Relaxed structures: Sm2CN2O2

The outermost plane of Sm on both faces of a (11-20) film of Sm2CN2O2 was replaced by Y, Nd or Er. The film has 35 atoms in its cell. They relaxed, at the in-plane lattice that an earlier step gave it.

A (11-20) film of Sm2CN2O2, about 10 Å thick, spin-polarized, relaxed in PBEsol:
35
Lattice="8.1373 0 0 0 6.5705 0 0 0 20.5868" pbc="T T F"
O 3.257 1.074 6.544
O 4.88 5.496 6.544
Sm 5.451 1.059 6.636
N 6.937 2.996 6.598
C 0 3.285 6.588
N 1.2 3.574 6.598
Sm 2.686 5.512 6.636
Sm 2.546 2.218 8.349
Sm 5.591 4.352 8.349
C 0 0 8.373
N 1.233 0.006 8.375
O 4.859 2.17 8.419
O 3.278 4.401 8.419
N 6.904 6.564 8.375
O 3.198 1.106 10.293
Sm 5.506 1.076 10.293
N 6.904 3.248 10.293
C 0 3.285 10.293
N 1.233 3.322 10.293
Sm 2.631 5.494 10.293
O 4.94 5.464 10.293
C 0 0 12.214
N 1.233 0.006 12.211
Sm 2.546 2.218 12.237
O 4.859 2.17 12.168
O 3.278 4.401 12.168
Sm 5.591 4.352 12.237
N 6.904 6.564 12.211
O 3.257 1.074 14.043
Sm 5.451 1.059 13.951
N 6.937 2.996 13.988
C 0 3.285 13.998
N 1.2 3.574 13.988
Sm 2.686 5.512 13.951
O 4.88 5.496 14.043

A (11-20) film of Sm2CN2O2, about 10 Å thick, with Y for the outermost Sm, spin-polarized, relaxed in PBEsol:
35
Lattice="8.1373 0 0 0 6.5705 0 0 0 20.4971" pbc="T T F"
O 3.252 1.069 6.507
N 6.993 2.817 6.509
C 0 3.285 6.487
N 1.145 3.754 6.509
O 4.885 5.501 6.507
Y 5.419 1.039 6.663
Y 2.718 5.531 6.663
C 0 0 8.29
N 6.904 0.007 8.295
Sm 2.531 2.23 8.292
Sm 5.606 4.341 8.292
N 1.233 6.563 8.295
O 4.859 2.164 8.378
O 3.279 4.406 8.378
O 3.183 1.108 10.249
Sm 5.507 1.07 10.249
N 6.904 3.236 10.249
C 0 3.285 10.249
N 1.233 3.334 10.249
Sm 2.63 5.5 10.249
O 4.954 5.462 10.249
O 4.859 2.164 12.119
O 3.279 4.406 12.119
C 0 0 12.207
N 6.904 0.007 12.202
Sm 2.531 2.23 12.205
Sm 5.606 4.341 12.205
N 1.233 6.563 12.202
Y 5.419 1.039 13.835
Y 2.718 5.531 13.835
O 3.252 1.069 13.99
N 6.993 2.817 13.988
C 0 3.285 14.01
N 1.145 3.754 13.988
O 4.885 5.501 13.99
